Tetragonal LiYHfZrO6 from first principles

This crystal was modelled from NaLaTi2O6 (I-42m; itself made from SrTiO3 by substitution) by replacing Ti by Hf, then replacing 50% of the Hf by Zr in an ordered pattern, then replacing Na by Li, then replacing La by Y.

How was it computed?
VASP relaxed the cell in PBE, with PBE PAW potentials (Li_sv, O, Y_sv, Zr_sv, Hf_pv), a 520 eV cutoff, Gaussian smearing of 0.02 eV, at least 30 steps in each loop of a response to a field. That geometry also served for r2SCAN (VASP). A copy was also relaxed with the machine-learned potential SevenNet-l3i5.

Computing times, on virtual CPUs of a shared server
Method | k-points | One run
PBE (VASP) | 7×7×7 | 2.7 min on 1 CPU
r2SCAN (VASP) | 7×7×7 | 7.7 min on 1 CPU
SevenNet-l3i5 | n/a | under 1 s on 1 CPU
One run is the wall time to compute the 10-atom cell from scratch, at fixed geometry with those k-points, plus any analysis of its bands, orbitals and charges, which differs between methods.

A machine-learned potential finds that this structure, once disturbed, distorts and gains at least 85 meV per atom.

Where are the atoms?
The crystal is tetragonal (I-4). Its primitive cell in POSCAR format:
LiYHfZrO6
1.0
0.214 -5.7258 0
5.7296 -0.0431 0
-2.9718 2.8844 3.9597
O Li Zr Hf Y
6 1 1 1 1
Direct
0.551 0.5536 0.6567
0.1058 0.449 0.0027
0.4464 0.1031 0.9973
0.8969 0.8942 0.3433
0.4991 0.9991 0.5
0.0009 0.5009 0.5
0 0 0
0.75 0.25 0.5
0.25 0.75 0.5
0.5 0.5 0

What is known of its stability?
At 0 K, SevenNet-l3i5 finds it unstable, with imaginary vibration at the zone centre (down to 246i cm⁻¹).

What does the calculation predict?
Property | PBE | SevenNet-l3i5 | r2SCAN
Band gap (eV) | 3.94 | n/a | 4.45
Formation energy (eV/atom) | −3.164 | −3.112 | n/a
Volume per atom (Å³) | 12.99 | 13.16 | n/a
Harmonic-mean electron mass (m_e) | 1.235 | n/a | n/a

In PBE the valence edge is mainly O p.